Relaxed structures: K4SSe

In K4SSe, every K atom was replaced by Li, Rb or Cs. Each began in the structure of K4SSe, and the atoms and the lattice relaxed within its symmetry.

K4SSe (R-3m), relaxed in PBEsol (Quantum ESPRESSO):
{"group": "R-3m", "cell": {"a": 5.267, "c": 25.798}, "sites": [["K", "6c", 0, 0, 0.1275], ["K", "6c", 0, 0, 0.3775], ["S", "3b", 0, 0, 0.5], ["Se", "3a", 0, 0, 0]]}

Li4SSe (R-3m), relaxed in PBEsol (Quantum ESPRESSO):
{"group": "R-3m", "cell": {"a": 4.104, "c": 20.087}, "sites": [["Li", "6c", 0, 0, 0.128], ["Li", "6c", 0, 0, 0.3782], ["S", "3b", 0, 0, 0.5], ["Se", "3a", 0, 0, 0]]}

Li4SSe (R-3m), relaxed in r2SCAN (VASP):
{"group": "R-3m", "cell": {"a": 4.12, "c": 20.191}, "sites": [["Li", "6c", 0, 0, 0.1279], ["Li", "6c", 0, 0, 0.378], ["S", "3b", 0, 0, 0.5], ["Se", "3a", 0, 0, 0]]}

Rb4SSe (R-3m), held on the lattice of K4SSe, relaxed in PBEsol (Quantum ESPRESSO):
{"group": "R-3m", "cell": {"a": 5.267, "c": 25.797}, "sites": [["Rb", "6c", 0, 0, 0.1275], ["Rb", "6c", 0, 0, 0.3776], ["S", "3b", 0, 0, 0.5], ["Se", "3a", 0, 0, 0]]}

Rb4SSe (R-3m), held on the lattice of K4SSe, relaxed in r2SCAN (VASP):
{"group": "R-3m", "cell": {"a": 5.336, "c": 26.133}, "sites": [["Rb", "6c", 0, 0, 0.1275], ["Rb", "6c", 0, 0, 0.3776], ["S", "3b", 0, 0, 0.5], ["Se", "3a", 0, 0, 0]]}
